Orthorhombic PbTaCSn from first principles

This crystal was modelled from GeSiCSn (Pmm2; itself made from SiC by substitution) by replacing Si by Pb, then replacing Pb by Ta, then replacing Ge by Pb.

The geometry is from PBE (GPAW, 550 eV cutoff) under symmetry constraints. Single-point runs followed with LAK (VASP).

Computing times, on virtual CPUs of a shared server
Method | k-points | One run
PBE (GPAW) | 12×11×6 | 3.8 min on 2 CPUs
LAK (VASP) | 12×11×6 | not given
One run is the wall time to compute the 4-atom cell from scratch, at fixed geometry with those k-points, plus any analysis of its bands, orbitals and charges, which differs between methods.

The cell's proportions changed by 60% as it relaxed. A machine-learned potential finds that this structure, once disturbed, distorts and gains at least 111 meV per atom. The density of states is a broadened average over interpolated bands, and can be 20% or more from the value at the Fermi level itself. The formation energy's elemental references include diamond-cubic C. The Fermi velocity is from interpolated bands, which at times puts it 10 to 20% too low.

{"space_group": "Pmm2 (No. 25)", "abc_angstrom": [3.273, 3.323, 8.949], "angles": [90, 90, 90], "sites": [["C", "1a", 0, 0, 0.0294], ["Ta", "1c", 0.5, 0, 0.1606], ["Pb", "1d", 0.5, 0.5, 0.4515], ["Sn", "1b", 0, 0.5, 0.8585]]}

Method | Formation energy (eV/atom) | Volume per atom (Å³) | Density of states at E_F (states/eV per atom) | Mean Fermi velocity (10⁵ m/s)
PBE | 0.569 | 24.33 | 0.34 | 4.9
LAK | n/a | n/a | 0.29 | 5.6

It has no band gap in PBE. The machine-learned potential SevenNet-0 has no result, as it relaxes the parent to another structure.

In PBE it is unstable against its elements.